Computed properties of Al3CoN (R3m)

This crystal was built from Fe3CoN (R3m; itself made from Fe4N by substitution) by replacing Fe by Ni, then replacing Ni by Al.

How was it computed?
The geometry is from PBE (Quantum ESPRESSO, 45 Ry cutoff) under symmetry constraints. Values from the machine-learned potential PET-OMat-S follow a separate relaxation.

Computing times, on virtual CPUs of a shared server
Method | k-points | One run
PBE (Quantum ESPRESSO) | 10×10×10 | 80 s on 6 CPUs
PET-OMat-S | n/a | under 1 s on 1 CPU
One run is the wall time to compute the 5-atom cell from scratch, at fixed geometry with those k-points, plus any analysis of its bands, orbitals and charges, which differs between methods.

A machine-learned potential finds that this structure, once disturbed, distorts and gains at least 182 meV per atom. The density of states is a broadened average over interpolated bands, and can be 20% or more from the value at the Fermi level itself. Bulk Al3CoN was computed with parallel spins. At its relaxed geometry under PBE, one antiparallel start ends within 15 meV per magnetic atom, so the true order is left open.

What does the calculation predict?
Method | Formation energy (eV/atom) | Spin moment per atom (μB) | Volume per atom (Å³) | Density of states at E_F (states/eV per atom)
PBE | −0.107 | 0.14 | 13.06 | 0.68
PET-OMat-S | −0.162 | n/a | 12.98 | n/a

It has no band gap in PBE.

What is known of its stability?
At 0 K, PET-OMat-S finds it unstable against strain.

Where are the atoms?
data_Al3CoN
_symmetry_space_group_name_H-M 'R3m'
_symmetry_Int_Tables_number 160
_cell_length_a 5.634
_cell_length_b 5.634
_cell_length_c 7.126
_cell_angle_alpha 90
_cell_angle_beta 90
_cell_angle_gamma 120
loop_
_atom_site_label
_atom_site_fract_x
_atom_site_fract_y
_atom_site_fract_z
N1 0 0 0.986
Al1 0.175 0.35 0.1001
Co1 0 0 0.7137